Relaxed structures: Ta2O5

The amount of Se in Ta2O5 was varied, by putting it in place of one O atom (site 3 of 3) in cells of 70, 42 and 28 atoms. In each cell the atoms and the lattice relaxed.

Ta2O5 (Cmmm), relaxed in HISS:
{"group": "Cmmm", "cell": {"a": 3.824, "b": 12.974, "c": 3.835}, "sites": [["O", "2a", 0, 0, 0], ["O", "4i", 0, 0.3141, 0], ["O", "4j", 0, 0.1482, 0.5], ["Ta", "4i", 0, 0.1457, 0]]}

Se substituting for O (site 3 of 3) in Ta2O5 (Cmmm), 2% Se, relaxed in HSE06:
70
Lattice="-1.9723 7.6644 -6.5699 -1.8696 7.6644 6.5998 7.6346 7.6521 -0.0595" pbc="T T T"
O 0.795 11.469 -5.758
O 4.758 15.291 -5.725
Ta -0.826 7.636 -5.157
O -1.12 9.571 -5.176
Ta 2.695 11.472 -5.228
O 2.742 13.41 -5.232
O 6.494 11.374 -3.352
O -0.497 7.714 -3.298
O -1.146 11.522 -3.293
O 2.659 11.482 -3.322
O 2.958 15.349 -3.325
O -1.033 5.737 -1.484
Ta -0.899 15.301 -1.474
O 2.813 5.724 -1.386
Ta -0.797 7.636 -1.434
Ta 2.958 7.638 -1.425
O 6.49 9.543 -1.351
O -1.09 9.571 -1.41
O 2.856 9.574 -1.4
Ta -1.101 11.466 -1.391
Ta 2.725 11.472 -1.417
Ta 6.54 11.458 -1.45
O -1.045 13.415 -1.361
O 2.772 13.41 -1.414
Ta 2.858 15.31 -1.433
O 2.797 17.258 -1.389
Ta 2.715 19.154 -1.419
O 4.795 15.291 -0.952
O 0.834 3.805 -0.853
O 1.045 7.667 -0.902
O 0.833 11.469 -0.857
O 4.655 11.55 -0.864
O 4.64 19.201 -0.882
O 4.8 7.631 -0.806
O 0.948 15.333 -0.847
O -2.788 15.291 -0.59
O -0.858 7.627 0.601
O 2.89 15.295 0.728
O 2.882 7.668 0.8
O -1.074 11.47 0.837
O 2.76 11.478 0.809
O 6.574 11.537 0.777
O 2.747 19.214 0.789
O -0.862 15.331 0.883
Ta 4.901 15.305 1.089
O 4.589 17.207 1.247
O 0.897 5.751 1.344
O 0.876 9.554 1.334
O 4.739 9.594 1.312
Ta 4.657 11.489 1.344
O 0.913 13.389 1.339
Ta 4.641 19.122 1.345
Ta 0.841 3.801 1.376
Ta 4.801 7.646 1.355
Ta 0.832 11.468 1.372
O 4.659 13.463 1.418
Ta 1.058 15.302 1.376
O 0.956 17.238 1.352
Ta 1.045 7.637 1.455
O -2.931 13.401 1.498
O 4.636 11.484 3.248
O 1.63 7.648 3.271
Se -1.419 7.999 3.295
O 0.811 11.474 3.277
O 1.234 15.306 3.274
O 4.687 13.463 5.077
O 0.906 9.554 5.22
Ta 0.862 11.468 5.182
Ta 4.935 15.305 5.401
O 2.798 11.478 5.716

Se substituting for O (site 3 of 3) in Ta2O5 (Cmmm), 2% Se, relaxed in PBEsol:
70
Lattice="-1.973 7.6779 -6.5567 -1.8706 7.6779 6.5866 7.6341 7.6647 -0.0595" pbc="T T T"
O 0.787 11.476 -5.744
O 4.764 15.303 -5.725
O -1.149 9.579 -5.161
Ta 2.691 11.498 -5.223
O 2.728 13.431 -5.219
Ta -0.823 7.654 -5.143
O -0.421 7.735 -3.292
O 6.499 11.377 -3.346
O -1.151 11.536 -3.286
O 2.654 11.492 -3.316
O 2.989 15.384 -3.318
O -1.044 5.747 -1.507
Ta -0.901 15.33 -1.474
O 2.791 5.732 -1.368
Ta -0.794 7.654 -1.434
Ta 2.959 7.655 -1.415
O -1.12 9.579 -1.411
O 2.861 9.588 -1.384
O 6.468 9.553 -1.355
Ta -1.106 11.487 -1.383
Ta 2.721 11.498 -1.409
Ta 6.536 11.481 -1.443
O -1.047 13.432 -1.358
O 2.757 13.431 -1.413
Ta 2.864 15.345 -1.423
O 2.8 17.289 -1.366
Ta 2.71 19.196 -1.412
O 0.825 3.804 -0.851
O 1.045 7.686 -0.877
O 0.825 11.476 -0.858
O 4.648 11.584 -0.86
O 4.801 15.303 -0.939
O 4.632 19.245 -0.877
O 4.806 7.626 -0.812
O 0.953 15.362 -0.847
O -2.786 15.299 -0.592
O -0.854 7.621 0.603
O 2.896 15.304 0.735
O 2.888 7.685 0.8
O -1.084 11.482 0.835
O 2.754 11.504 0.811
O 6.567 11.567 0.772
O 2.739 19.262 0.784
O -0.863 15.364 0.858
Ta 4.909 15.334 1.103
O 0.896 5.754 1.341
Ta 4.808 7.667 1.346
O 0.867 9.568 1.322
O 4.743 9.611 1.289
Ta 4.654 11.518 1.337
O 0.89 13.41 1.322
O 4.566 17.231 1.252
O 0.961 17.266 1.337
Ta 4.636 19.159 1.338
Ta 0.838 3.809 1.367
Ta 0.827 11.49 1.365
Ta 1.059 15.333 1.366
Ta 1.044 7.652 1.455
O -2.942 13.425 1.52
O 4.658 13.49 1.469
O 4.63 11.473 3.241
O 1.668 7.661 3.264
Se -1.369 8.09 3.288
O 0.807 11.492 3.271
O 1.23 15.327 3.268
O 4.686 13.49 5.012
O 0.897 9.568 5.219
Ta 0.857 11.49 5.177
Ta 4.942 15.334 5.374
O 2.792 11.504 5.7

Se substituting for O (site 3 of 3) in Ta2O5 (Cmmm), 2% Se, relaxed in r2SCAN:
70
Lattice="-1.9742 7.6778 -6.5753 -1.8715 7.6778 6.6053 7.6358 7.664 -0.0595" pbc="T T T"
O 0.788 11.476 -5.759
O 4.761 15.299 -5.729
Ta -0.821 7.651 -5.156
O -1.14 9.584 -5.187
Ta 2.688 11.494 -5.233
O 2.725 13.431 -5.235
O 6.482 11.361 -3.355
O -0.457 7.747 -3.301
O -1.158 11.538 -3.295
O 2.648 11.494 -3.325
O 2.974 15.383 -3.327
O -1.028 5.747 -1.511
Ta 6.533 11.477 -1.451
Ta -0.893 15.329 -1.472
O 2.804 5.732 -1.373
Ta -0.792 7.651 -1.44
Ta 2.964 7.652 -1.426
O -1.11 9.584 -1.404
O 2.868 9.589 -1.392
Ta -1.11 11.486 -1.392
Ta 2.718 11.494 -1.418
O -1.039 13.436 -1.358
O 2.755 13.431 -1.416
Ta 2.866 15.339 -1.433
O 2.803 17.287 -1.372
Ta 2.707 19.189 -1.421
O 6.482 9.559 -1.318
O 4.798 15.299 -0.954
O 0.827 3.809 -0.857
O 1.049 7.687 -0.899
O 0.826 11.476 -0.862
O 4.65 11.585 -0.866
O 4.634 19.248 -0.885
O 4.806 7.631 -0.811
O 0.951 15.365 -0.85
O -2.787 15.3 -0.591
O -0.855 7.622 0.601
O 2.895 15.309 0.733
O 2.887 7.687 0.802
O -1.083 11.487 0.842
O 2.754 11.498 0.814
O 6.57 11.57 0.78
O 2.74 19.263 0.791
O -0.86 15.365 0.88
Ta 4.908 15.33 1.097
O 4.579 17.237 1.214
O 0.905 5.758 1.341
O 0.869 9.568 1.325
O 4.747 9.609 1.295
Ta 4.652 11.511 1.346
O 0.902 13.41 1.326
O 0.967 17.266 1.344
Ta 4.632 19.155 1.346
Ta 0.834 3.808 1.376
Ta 4.811 7.661 1.356
Ta 0.824 11.488 1.373
O 4.66 13.486 1.446
Ta 1.063 15.33 1.377
Ta 1.053 7.651 1.454
O -2.927 13.425 1.524
O 1.639 7.662 3.274
Se -1.423 8.082 3.298
O 0.803 11.491 3.28
O 4.625 11.482 3.25
O 1.24 15.327 3.277
O 4.688 13.486 5.054
O 0.899 9.568 5.235
Ta 0.854 11.488 5.187
Ta 4.942 15.33 5.399
O 2.793 11.498 5.716

Se substituting for O (site 3 of 3) in Ta2O5 (Cmmm), 2% Se, relaxed in HISS:
70
Lattice="-1.9671 7.637 -6.541 -1.865 7.637 6.5709 7.6187 7.6258 -0.0594" pbc="T T T"
O 0.799 11.428 -5.734
O 4.747 15.238 -5.694
O -1.113 9.537 -5.155
Ta 2.698 11.437 -5.208
O 2.738 13.361 -5.219
Ta -0.83 7.614 -5.135
O -0.496 7.68 -3.283
O 6.493 11.329 -3.338
O 2.666 11.442 -3.308
O -1.128 11.481 -3.278
O 2.941 15.288 -3.31
O -1.031 5.716 -1.471
Ta -0.899 15.251 -1.458
O 2.807 5.704 -1.373
Ta -0.801 7.614 -1.426
Ta 2.945 7.616 -1.416
O -1.083 9.537 -1.401
O 2.85 9.539 -1.388
Ta -1.091 11.43 -1.383
Ta 2.727 11.437 -1.408
Ta 6.534 11.421 -1.441
O 2.768 13.361 -1.398
Ta 2.849 15.261 -1.425
O 2.792 17.194 -1.38
Ta 2.717 19.089 -1.411
O 6.48 9.511 -1.33
O -1.044 13.367 -1.349
O 4.784 15.238 -0.954
O 1.04 7.639 -0.889
O 0.837 11.428 -0.853
O 4.65 11.505 -0.86
O 4.636 19.13 -0.879
O 0.837 3.793 -0.848
O 4.787 7.605 -0.803
O 0.945 15.277 -0.844
O -2.787 15.237 -0.59
O -0.861 7.6 0.601
O 2.883 15.242 0.726
O 2.874 7.64 0.796
O -1.066 11.43 0.832
O 2.758 11.434 0.805
O 6.565 11.493 0.774
O 2.747 19.142 0.784
O -0.863 15.276 0.87
Ta 4.884 15.254 1.082
O 4.584 17.148 1.226
O 0.893 5.73 1.333
Ta 4.787 7.624 1.348
O 0.871 9.52 1.325
O 4.73 9.557 1.304
Ta 4.655 11.452 1.335
O 0.912 13.341 1.327
O 0.955 17.176 1.341
Ta 4.64 19.058 1.336
Ta 0.847 3.793 1.367
Ta 1.04 7.614 1.439
Ta 0.839 11.431 1.364
O 4.648 13.41 1.397
Ta 1.05 15.253 1.367
O -2.925 13.353 1.484
O 4.639 11.444 3.233
O 1.604 7.621 3.257
Se -1.44 7.952 3.281
O 0.823 11.433 3.263
O 1.218 15.25 3.26
O 4.677 13.41 5.069
O 0.902 9.52 5.2
Ta 0.868 11.431 5.161
Ta 4.917 15.254 5.381
O 2.796 11.434 5.691

Se substituting for O (site 3 of 3) in Ta2O5 (Cmmm), 3.33% Se, relaxed in HSE06:
42
Lattice="3.8326 7.6489 -0.0299 5.7741 0.0131 6.5718 5.671 0.0131 -6.661" pbc="T T T"
O 6.718 1.912 -5.327
Ta 6.809 3.826 -5.261
Ta 10.406 7.649 -5.189
O 6.878 3.76 -3.357
O 5.951 0.037 -3.35
Ta 10.434 7.649 -1.581
Ta 6.839 3.826 -1.453
Ta 10.658 3.814 -1.478
O 6.782 5.747 -1.537
O 10.591 5.758 -1.502
Ta 6.497 7.64 -1.488
O 2.948 1.924 -1.446
O 6.749 1.912 -1.386
O 10.652 1.916 -1.424
Ta 14.174 7.65 -1.266
O 8.734 3.842 -0.896
O 4.908 3.86 -0.873
O 12.551 3.888 -0.919
O 4.697 7.613 -0.851
O 8.549 7.645 -0.932
O 12.315 7.643 -0.694
O 6.602 7.63 0.556
O 10.432 7.627 0.743
O 3.024 3.828 0.814
O 6.841 3.875 0.778
O 10.644 3.873 0.761
O 14.285 7.658 0.764
Ta 8.469 7.637 1.099
O 4.95 1.903 1.312
Ta 8.766 3.828 1.344
O 8.693 1.937 1.364
Ta 4.957 3.801 1.366
O 4.891 5.745 1.391
O 8.683 5.796 1.428
O 12.528 5.76 1.396
Ta 12.242 7.653 1.352
O 8.843 3.845 3.244
O 8.058 0.063 3.25
Se 3.303 0.373 3.287
O 5.014 3.786 3.274
Ta 8.795 3.828 5.146
O 8.712 5.796 5.063

Se substituting for O (site 3 of 3) in Ta2O5 (Cmmm), 3.33% Se, relaxed in PBEsol:
42
Lattice="3.8326 7.6582 -0.0299 5.7693 0.0155 6.5556 5.6664 0.0155 -6.6447" pbc="T T T"
O 6.714 1.916 -5.343
Ta 6.817 3.835 -5.252
Ta 10.395 7.664 -5.172
O 5.894 0.06 -3.341
O 6.898 3.736 -3.349
O 6.793 5.756 -1.564
Ta 10.423 7.664 -1.581
Ta 10.662 3.825 -1.471
O 10.583 5.763 -1.518
Ta 6.486 7.654 -1.487
O 2.948 1.924 -1.431
O 6.745 1.916 -1.353
O 10.665 1.911 -1.441
Ta 6.847 3.835 -1.446
Ta 14.155 7.665 -1.277
O 8.741 3.848 -0.89
O 4.917 3.875 -0.868
O 12.554 3.913 -0.916
O 8.529 7.652 -0.922
O 4.689 7.603 -0.825
O 12.301 7.631 -0.696
O 6.593 7.616 0.559
O 10.419 7.618 0.717
O 3.037 3.832 0.808
O 6.849 3.897 0.774
O 10.648 3.89 0.756
O 14.261 7.667 0.754
Ta 8.456 7.65 1.11
O 4.968 1.896 1.328
Ta 8.77 3.842 1.337
O 8.688 1.94 1.35
Ta 4.965 3.81 1.359
O 4.887 5.748 1.408
O 12.534 5.771 1.423
Ta 12.227 7.669 1.35
O 8.683 5.809 1.48
O 7.983 0.082 3.243
O 8.867 3.823 3.236
Se 3.239 0.45 3.28
O 5.03 3.784 3.266
O 8.71 5.809 4.994
Ta 8.8 3.842 5.136

Se substituting for O (site 3 of 3) in Ta2O5 (Cmmm), 3.33% Se, relaxed in r2SCAN:
42
Lattice="3.8364 7.6623 -0.0299 5.7747 0.0157 6.5776 5.6715 0.0157 -6.6668" pbc="T T T"
O 6.719 1.916 -5.358
Ta 6.821 3.834 -5.265
Ta 10.397 7.667 -5.195
O 5.932 0.059 -3.353
O 6.894 3.741 -3.36
O 6.794 5.758 -1.562
Ta 10.425 7.667 -1.581
Ta 6.85 3.834 -1.455
Ta 10.67 3.825 -1.479
O 10.594 5.771 -1.519
Ta 6.493 7.654 -1.492
O 2.949 1.925 -1.431
O 6.75 1.916 -1.36
O 10.665 1.924 -1.398
Ta 14.168 7.667 -1.277
O 4.917 3.88 -0.878
O 8.744 3.854 -0.9
O 12.561 3.911 -0.92
O 4.694 7.609 -0.853
O 8.547 7.654 -0.93
O 12.313 7.643 -0.696
O 6.599 7.627 0.558
O 10.43 7.625 0.745
O 3.034 3.838 0.817
O 6.851 3.895 0.778
O 10.653 3.896 0.766
O 14.283 7.67 0.762
Ta 8.463 7.652 1.11
O 4.963 1.908 1.285
Ta 8.776 3.838 1.346
O 8.694 1.941 1.35
Ta 4.969 3.81 1.367
O 4.893 5.756 1.408
O 12.541 5.774 1.421
Ta 12.238 7.669 1.356
O 8.679 5.809 1.456
O 8.864 3.834 3.247
O 8.026 0.085 3.254
Se 3.297 0.445 3.29
O 5.033 3.773 3.277
O 8.707 5.809 5.041
Ta 8.806 3.838 5.15

Se substituting for O (site 3 of 3) in Ta2O5 (Cmmm), 3.33% Se, relaxed in HISS:
42
Lattice="3.8233 7.6208 -0.0298 5.7616 0.0122 6.5449 5.6589 0.0122 -6.6339" pbc="T T T"
O 6.707 1.903 -5.304
Ta 6.791 3.814 -5.242
Ta 10.382 7.623 -5.175
O 5.957 0.032 -3.337
O 6.857 3.748 -3.344
Ta 10.411 7.623 -1.567
Ta 10.631 3.803 -1.47
O 6.766 5.725 -1.523
O 10.569 5.734 -1.489
Ta 6.484 7.617 -1.481
O 2.936 1.915 -1.44
O 6.738 1.903 -1.381
O 10.626 1.908 -1.404
Ta 6.821 3.814 -1.445
Ta 14.146 7.626 -1.257
O 4.896 3.841 -0.87
O 8.713 3.826 -0.89
O 12.521 3.87 -0.914
O 8.528 7.617 -0.936
O 4.686 7.586 -0.836
O 12.29 7.614 -0.693
O 6.59 7.602 0.555
O 10.409 7.598 0.728
O 3.015 3.814 0.809
O 6.824 3.857 0.773
O 10.619 3.853 0.759
O 14.252 7.63 0.768
Ta 8.453 7.614 1.091
O 4.936 1.896 1.292
Ta 8.743 3.818 1.336
Ta 12.216 7.629 1.345
O 8.669 1.927 1.359
Ta 4.942 3.791 1.358
O 4.881 5.722 1.378
O 12.499 5.737 1.383
O 8.667 5.771 1.406
O 8.033 0.053 3.237
O 8.817 3.834 3.231
Se 3.317 0.348 3.274
O 4.996 3.768 3.261
Ta 8.773 3.818 5.127
O 8.696 5.771 5.058

Se substituting for O (site 3 of 3) in Ta2O5 (Cmmm), 5% Se, relaxed in HSE06:
28
Lattice="0 -7.5708 0 -1.9892 3.7854 6.908 -7.5541 3.7854 0.2261" pbc="T T T"
O -4.721 -3.786 0.664
O -0.84 -3.786 0.748
O -0.816 -0.001 0.889
Ta -2.818 -3.786 1.191
O -6.506 -1.93 1.498
O -6.506 1.928 1.498
O -4.626 -0.001 1.564
O -2.573 -5.615 1.658
O -2.573 -1.958 1.658
Ta -6.552 -0.001 1.704
Ta -2.763 -0.001 1.727
Ta -6.399 3.784 1.898
Se -4.296 -3.786 3.467
O -6.825 -0.001 3.54
O -2.68 -0.001 3.629
O -7.232 3.784 3.613
Ta -6.68 3.784 5.421
O -6.53 -1.892 5.481
O -2.935 -1.914 5.525
Ta -6.824 -0.001 5.491
Ta -2.81 -0.001 5.525
O -6.53 1.89 5.481
O -2.935 1.912 5.525
O -8.654 -0.001 5.825
Ta -3.05 3.784 5.862
O -4.752 -0.001 6.102
O -8.41 3.784 6.27
O -4.944 3.784 6.501

Se substituting for O (site 3 of 3) in Ta2O5 (Cmmm), 5% Se, relaxed in PBEsol:
28
Lattice="0 -7.5852 0 -1.9708 3.7926 6.8789 -7.5542 3.7926 0.2049" pbc="T T T"
O -4.713 -3.794 0.664
O -0.843 -3.794 0.747
O -0.828 -0.001 0.882
Ta -2.814 -3.794 1.193
O -6.508 -1.928 1.442
O -6.508 1.926 1.442
O -4.619 -0.001 1.573
O -2.567 -5.62 1.678
O -2.567 -1.968 1.678
Ta -6.542 -0.001 1.668
Ta -2.748 -0.001 1.718
Ta -6.417 3.792 1.83
Se -4.339 -3.794 3.459
O -6.834 -0.001 3.512
O -2.648 -0.001 3.614
O -7.248 3.792 3.557
O -6.5 -1.896 5.448
O -6.5 1.893 5.448
Ta -6.648 3.792 5.355
O -2.91 -1.92 5.469
Ta -6.803 -0.001 5.462
Ta -2.782 -0.001 5.512
O -2.91 1.918 5.469
O -8.632 -0.001 5.847
Ta -3.048 3.792 5.809
O -4.734 -0.001 6.072
O -8.384 3.792 6.225
O -4.927 3.792 6.471

Se substituting for O (site 3 of 3) in Ta2O5 (Cmmm), 5% Se, relaxed in r2SCAN:
28
Lattice="0 -7.5874 0 -1.9934 3.7937 6.9058 -7.5615 3.7937 0.2284" pbc="T T T"
O -4.725 -3.795 0.669
O -0.842 -3.795 0.755
O -0.818 -0.001 0.889
Ta -2.821 -3.795 1.197
O -6.51 -1.934 1.485
O -6.51 1.932 1.485
O -4.627 -0.001 1.565
O -2.568 -5.626 1.666
O -2.568 -1.963 1.666
Ta -6.556 -0.001 1.697
Ta -2.76 -0.001 1.726
Ta -6.415 3.793 1.886
Se -4.314 -3.795 3.473
O -6.831 -0.001 3.539
O -2.683 -0.001 3.63
O -7.256 3.793 3.606
Ta -6.69 3.793 5.417
O -6.536 -1.897 5.488
O -2.935 -1.917 5.527
Ta -6.833 -0.001 5.491
Ta -2.815 -0.001 5.527
O -6.536 1.895 5.488
O -2.935 1.915 5.527
O -8.665 -0.001 5.836
Ta -3.062 3.793 5.849
O -4.76 -0.001 6.099
O -8.42 3.793 6.274
O -4.952 3.793 6.499

Se substituting for O (site 3 of 3) in Ta2O5 (Cmmm), 5% Se, relaxed in HISS:
28
Lattice="0 -7.5617 0 -2.1097 3.7809 6.8417 -7.6076 3.7809 0.3403" pbc="T T T"
O -4.772 -3.782 0.731
O -0.879 -3.782 0.815
O -0.804 -0.001 0.939
Ta -2.867 -3.782 1.224
O -4.692 -0.001 1.168
O -2.614 -5.635 1.613
O -2.614 -1.929 1.613
Ta -2.797 -0.001 1.634
O -6.53 -1.938 1.659
Ta -6.634 -0.001 1.71
O -6.53 1.936 1.659
Ta -6.393 3.78 2.116
Se -4.204 -3.782 3.443
O -2.961 -0.001 3.548
O -6.741 -0.001 3.58
O -7.159 3.78 3.822
Ta -3.021 -0.001 5.438
Ta -6.959 -0.001 5.492
O -6.756 -1.898 5.611
O -3.067 -1.897 5.567
O -6.756 1.895 5.611
O -3.067 1.895 5.567
O -8.82 -0.001 5.7
Ta -6.872 3.78 5.735
Ta -3.065 3.78 5.839
O -4.922 -0.001 6.056
O -8.722 3.78 6.337
O -5 3.78 6.398
